Crystal record: Li2MgIr3Ni3Ga3 (Imm2)

This crystal was derived from MgIrNiGa (F-43m) by replacing 66.7% of the Mg by Li in an ordered pattern.

r2SCAN: meta-GGA DFT, gave the structure
PBEsol: plane-wave DFT, relaxed for itself
PET-OMat-S: machine-learned potential, relaxed for itself

Computing times, on virtual CPUs of a shared AMD EPYC server
Method | k-points | One run
r2SCAN | 8×8×8 | 3.7 min on 1 CPU
PBEsol | 8×8×8 | 2.3 min on 1 CPU
PET-OMat-S | n/a | under 1 s on 1 CPU
One run is the wall time to compute the 12-atom cell from scratch, at fixed geometry with those k-points, plus any analysis of its bands, orbitals and charges, which differs between methods.

The properties listed below are for a state with no moment on Ni. The density of states is a broadened average over interpolated bands, and can be 20% or more from the value at the Fermi level itself.

The crystal is orthorhombic (Imm2). Its primitive cell in POSCAR format:
Li2MgIr3Ni3Ga3
1.0
-2.9265 0 -2.9265
0 -5.8528 0
-2.9233 -2.9264 5.8498
Li Mg Ni Ga Ir
2 1 3 3 3
Direct
0.0013 0.9985 0.0026
0.6653 0.3344 0.3307
0.3333 0.6668 0.6667
0.5026 0.2423 0.0052
0.8333 0.9266 0.6667
0.1641 0.5809 0.3281
0.999 0.5027 0.9981
0.3333 0.1637 0.6667
0.6676 0.8341 0.3353
0.5025 0.7517 0.0051
0.8333 0.408 0.6667
0.1641 0.0901 0.3283

At 0 K, r2SCAN finds no imaginary vibration at the zone centre. Its r2SCAN energy of mixing from MgIrNiGa and LiIrNiGa in the F-43m structure is −7 meV/atom.

Property | r2SCAN | PBEsol | PET-OMat-S
Formation energy (eV/atom) | −0.396 | −0.362 | −0.377
Volume per atom (Å³) | 12.52 | 12.42 | 12.91
Bulk modulus (GPa) | n/a | 171 | 152
Density of states within 0.4 eV of E_F (states/eV per atom) | 0.28 | 0.31 | n/a
Shear modulus (GPa) | n/a | 77 | 66
Debye temperature from elasticity (K) | n/a | 378 | 353

It has no band gap in r2SCAN, and the states at the Fermi level are mainly Ni d and Ir d.